Relaxed structures: BaCa4Zn

One point defect at a time was put into BaCa4Zn: B interstitial; H interstitial. The perfect cell has 24 atoms. Its lattice was held, and the atoms relaxed.

A neutral B interstitial in BaCa4Zn (P4/mmm), 24-atom cell, relaxed in r2SCAN:
{"group": "I4mm", "cell": {"a": 7.677, "c": 32.228}, "sites": [["B", "2a", 0, 0, 0.0989], ["Ba", "2a", 0, 0, 0.0055], ["Ba", "2a", 0, 0, 0.495], ["Ba", "4b", 0, 0.5, 0.494], ["Ca", "2a", 0, 0, 0.1862], ["Ca", "2a", 0, 0, 0.2984], ["Ca", "2a", 0, 0, 0.6916], ["Ca", "2a", 0, 0, 0.7999], ["Ca", "4b", 0, 0.5, 0.1924], ["Ca", "4b", 0, 0.5, 0.3004], ["Ca", "8c", 0.2434, 0.2434, 0.1002], ["Ca", "8c", 0.2496, 0.2496, 0.8919], ["Zn", "8c", 0.2496, 0.2496, 0.2456]]}

A neutral B interstitial in BaCa4Zn (P4/mmm), 24-atom cell, relaxed in PBEsol:
{"group": "I4mm", "cell": {"a": 7.641, "c": 30.413}, "sites": [["B", "2a", 0, 0, 0.0937], ["Ba", "2a", 0, 0, 0.4941], ["Ba", "2a", 0, 0, 0.9985], ["Ba", "4b", 0, 0.5, 0.498], ["Ca", "2a", 0, 0, 0.1859], ["Ca", "2a", 0, 0, 0.3005], ["Ca", "2a", 0, 0, 0.6903], ["Ca", "2a", 0, 0, 0.8019], ["Ca", "4b", 0, 0.5, 0.1911], ["Ca", "4b", 0, 0.5, 0.302], ["Ca", "8c", 0.242, 0.242, 0.0987], ["Ca", "8c", 0.2492, 0.2492, 0.3936], ["Zn", "8c", 0.249, 0.249, 0.2459]]}

A neutral H interstitial in BaCa4Zn (P4/mmm), 24-atom cell, relaxed in r2SCAN:
{"group": "I4mm", "cell": {"a": 7.677, "c": 32.228}, "sites": [["Ba", "8c", 0.2435, 0.2435, 0.2508], ["Ca", "2a", 0, 0, 0.1438], ["Ca", "2a", 0, 0, 0.351], ["Ca", "2a", 0, 0, 0.6456], ["Ca", "2a", 0, 0, 0.8527], ["Ca", "4b", 0, 0.5, 0.1463], ["Ca", "4b", 0, 0.5, 0.3552], ["Ca", "8c", 0.2495, 0.2495, 0.4448], ["Ca", "8c", 0.2496, 0.2496, 0.5533], ["H", "2a", 0, 0, 0.2771], ["Zn", "2a", 0, 0, 0.4993], ["Zn", "2a", 0, 0, 0.9995], ["Zn", "4b", 0, 0.5, 0.4981]]}

A neutral H interstitial in BaCa4Zn (P4/mmm), 24-atom cell, relaxed in PBEsol:
{"group": "I4mm", "cell": {"a": 7.641, "c": 30.413}, "sites": [["Ba", "8c", 0.243, 0.243, 0.2505], ["Ca", "2a", 0, 0, 0.145], ["Ca", "2a", 0, 0, 0.351], ["Ca", "2a", 0, 0, 0.647], ["Ca", "2a", 0, 0, 0.8517], ["Ca", "4b", 0, 0.5, 0.1472], ["Ca", "4b", 0, 0.5, 0.3536], ["Ca", "8c", 0.2494, 0.2494, 0.5549], ["Ca", "8c", 0.2499, 0.2499, 0.9438], ["H", "2a", 0, 0, 0.274], ["Zn", "2a", 0, 0, 0], ["Zn", "2a", 0, 0, 0.4991], ["Zn", "4b", 0, 0.5, 0.4987]]}
